Relaxed structures: Gd2O3

Biaxial strain was applied to Gd2O3 in the (10-10) plane. Positive strain is tensile. The atoms and the rest of the lattice relaxed, so that the only stress is the imposed one.

Gd2O3 (P-3m1), -1.2% biaxial strain in the (10-10) plane, spin-polarized, relaxed in PBEsol:
{"group": "C2/m", "cell": {"a": 6.511, "b": 3.658, "c": 5.764, "beta": 90.83}, "sites": [["Gd", "4i", 0.1621, 0.5, 0.2468], ["O", "2a", 0, 0, 0], ["O", "4i", 0.1655, 0.5, 0.6468]]}

Gd2O3 (P-3m1), -1.2% biaxial strain in the (10-10) plane, spin-polarized, relaxed in r2SCAN:
{"group": "C2/m", "cell": {"a": 6.553, "b": 3.682, "c": 5.831, "beta": 90.85}, "sites": [["Gd", "4i", 0.162, 0.5, 0.2475], ["O", "2a", 0, 0, 0], ["O", "4i", 0.1655, 0.5, 0.6468]]}

Gd2O3 (P-3m1), -1.2% biaxial strain in the (10-10) plane, spin-polarized, relaxed in HSE06:
{"group": "C2/m", "cell": {"a": 6.55, "b": 3.679, "c": 5.85, "beta": 90.94}, "sites": [["Gd", "4i", 0.1616, 0.5, 0.2485], ["O", "2a", 0, 0, 0], ["O", "4i", 0.1657, 0.5, 0.6465]]}

Gd2O3 (P-3m1), -1.2% biaxial strain in the (10-10) plane, spin-polarized, relaxed in HISS:
{"group": "C2/m", "cell": {"a": 6.538, "b": 3.674, "c": 5.83, "beta": 90.87}, "sites": [["Gd", "4i", 0.1619, 0.5, 0.248], ["O", "2a", 0, 0, 0], ["O", "4i", 0.1656, 0.5, 0.6469]]}

Gd2O3 (P-3m1), -2.4% biaxial strain in the (10-10) plane, spin-polarized, relaxed in PBEsol:
{"group": "C2/m", "cell": {"a": 6.619, "b": 3.613, "c": 5.694, "beta": 91.63}, "sites": [["Gd", "4i", 0.1577, 0.5, 0.2463], ["O", "2a", 0, 0, 0], ["O", "4i", 0.1643, 0.5, 0.6484]]}

Gd2O3 (P-3m1), -2.4% biaxial strain in the (10-10) plane, spin-polarized, relaxed in r2SCAN:
{"group": "C2/m", "cell": {"a": 6.662, "b": 3.637, "c": 5.76, "beta": 91.67}, "sites": [["Gd", "4i", 0.1575, 0.5, 0.247], ["O", "2a", 0, 0, 0], ["O", "4i", 0.1644, 0.5, 0.6482]]}

Gd2O3 (P-3m1), -2.4% biaxial strain in the (10-10) plane, spin-polarized, relaxed in HSE06:
{"group": "C2/m", "cell": {"a": 6.661, "b": 3.634, "c": 5.779, "beta": 91.83}, "sites": [["Gd", "4i", 0.1568, 0.5, 0.2481], ["O", "2a", 0, 0, 0], ["O", "4i", 0.1648, 0.5, 0.6479]]}

Gd2O3 (P-3m1), -2.4% biaxial strain in the (10-10) plane, spin-polarized, relaxed in HISS:
{"group": "C2/m", "cell": {"a": 6.646, "b": 3.629, "c": 5.759, "beta": 91.71}, "sites": [["Gd", "4i", 0.1573, 0.5, 0.2475], ["O", "2a", 0, 0, 0], ["O", "4i", 0.1647, 0.5, 0.6483]]}

Gd2O3 (P-3m1), -3.6% biaxial strain in the (10-10) plane, spin-polarized, relaxed in PBEsol:
{"group": "C2/m", "cell": {"a": 6.737, "b": 3.569, "c": 5.624, "beta": 92.38}, "sites": [["Gd", "4i", 0.1537, 0.5, 0.246], ["O", "2a", 0, 0, 0], ["O", "4i", 0.1633, 0.5, 0.6503]]}

Gd2O3 (P-3m1), -3.6% biaxial strain in the (10-10) plane, spin-polarized, relaxed in r2SCAN:
{"group": "C2/m", "cell": {"a": 6.78, "b": 3.592, "c": 5.69, "beta": 92.45}, "sites": [["Gd", "4i", 0.1533, 0.5, 0.2467], ["O", "2a", 0, 0, 0], ["O", "4i", 0.1634, 0.5, 0.65]]}

Gd2O3 (P-3m1), -3.6% biaxial strain in the (10-10) plane, spin-polarized, relaxed in HSE06:
{"group": "C2/m", "cell": {"a": 6.781, "b": 3.589, "c": 5.708, "beta": 92.66}, "sites": [["Gd", "4i", 0.1523, 0.5, 0.2479], ["O", "2a", 0, 0, 0], ["O", "4i", 0.1639, 0.5, 0.6496]]}

Gd2O3 (P-3m1), -3.6% biaxial strain in the (10-10) plane, spin-polarized, relaxed in HISS:
{"group": "C2/m", "cell": {"a": 6.763, "b": 3.585, "c": 5.689, "beta": 92.51}, "sites": [["Gd", "4i", 0.153, 0.5, 0.2472], ["O", "2a", 0, 0, 0], ["O", "4i", 0.1637, 0.5, 0.65]]}

Gd2O3 (P-3m1), -3.6% biaxial strain in the (10-10) plane, other dimensions held, spin-polarized, relaxed in PBEsol:
{"group": "C2/m", "cell": {"a": 6.412, "b": 3.569, "c": 5.625, "beta": 90.0}, "sites": [["Gd", "4i", 0.1633, 0.5, 0.2431], ["O", "2a", 0, 0, 0], ["O", "4i", 0.1642, 0.5, 0.6471]]}

Gd2O3 (P-3m1), -3.6% biaxial strain in the (10-10) plane, other dimensions held, spin-polarized, relaxed in r2SCAN:
{"group": "C2/m", "cell": {"a": 6.454, "b": 3.592, "c": 5.69, "beta": 90.0}, "sites": [["Gd", "4i", 0.1632, 0.5, 0.2439], ["O", "2a", 0, 0, 0], ["O", "4i", 0.1643, 0.5, 0.6471]]}

Gd2O3 (P-3m1), -3.6% biaxial strain in the (10-10) plane, other dimensions held, spin-polarized, relaxed in HSE06:
{"group": "C2/m", "cell": {"a": 6.449, "b": 3.589, "c": 5.708, "beta": 90.0}, "sites": [["Gd", "4i", 0.163, 0.5, 0.2449], ["O", "2a", 0, 0, 0], ["O", "4i", 0.1644, 0.5, 0.6469]]}

Gd2O3 (P-3m1), -3.6% biaxial strain in the (10-10) plane, other dimensions held, spin-polarized, relaxed in HISS:
{"group": "C2/m", "cell": {"a": 6.441, "b": 3.585, "c": 5.689, "beta": 90.0}, "sites": [["Gd", "4i", 0.1631, 0.5, 0.2445], ["O", "2a", 0, 0, 0], ["O", "4i", 0.1644, 0.5, 0.6473]]}
